ScNbSi (Fmmm)

The starting structure is that of Hf2Ga (I4/mcm), with Hf replaced by equal parts of Sc and Nb and Ga replaced by Si in one ordered arrangement.

Structure relaxed by r2SCAN in the program VASP. Also run on that structure: LAK (VASP). Relaxed separately: PBEsol (GPAW) and the machine-learned potential PET-OMAD-S.

Computing times, on virtual CPUs of a shared Intel Xeon server
Method | k-points | One run
r2SCAN (VASP) | 10×10×10 | not given
r2SCAN (GPAW) | 10×10×10 | 10 min on 8 CPUs
PBEsol (GPAW) | 10×10×10 | 4.2 min on 6 CPUs
LAK (VASP) | 10×10×10 | not given
PET-OMAD-S | n/a | under 1 s on 1 CPU
One run is the wall time to compute the 6-atom cell from scratch, at fixed geometry with those k-points, plus any analysis of its bands, orbitals and charges, which differs between methods.

The density of states is a broadened average over interpolated bands, and can be 20% or more from the value at the Fermi level itself.

Property | Method and value
Formation energy (eV/atom) | r2SCAN gives −0.661, PBEsol gives −0.667, PET-OMAD-S gives −0.685
Bulk modulus (GPa) | PET-OMAD-S gives 121
Density of states within 0.4 eV of E_F (states/eV per atom) | r2SCAN gives 0.54, PBEsol gives 0.63, LAK gives 0.48

At 0 K, PET-OMAD-S finds no imaginary vibration in a supercell of 48 atoms.

data_ScNbSi
_symmetry_space_group_name_H-M 'Fmmm'
_symmetry_Int_Tables_number 69
_cell_length_a 5.16
_cell_length_b 8.806
_cell_length_c 9.314
_cell_angle_alpha 90
_cell_angle_beta 90
_cell_angle_gamma 90
loop_
_atom_site_label
_atom_site_fract_x
_atom_site_fract_y
_atom_site_fract_z
Si1 0.25 0.25 0.25
Sc1 0 0.3381 0
Nb1 0 0 0.1544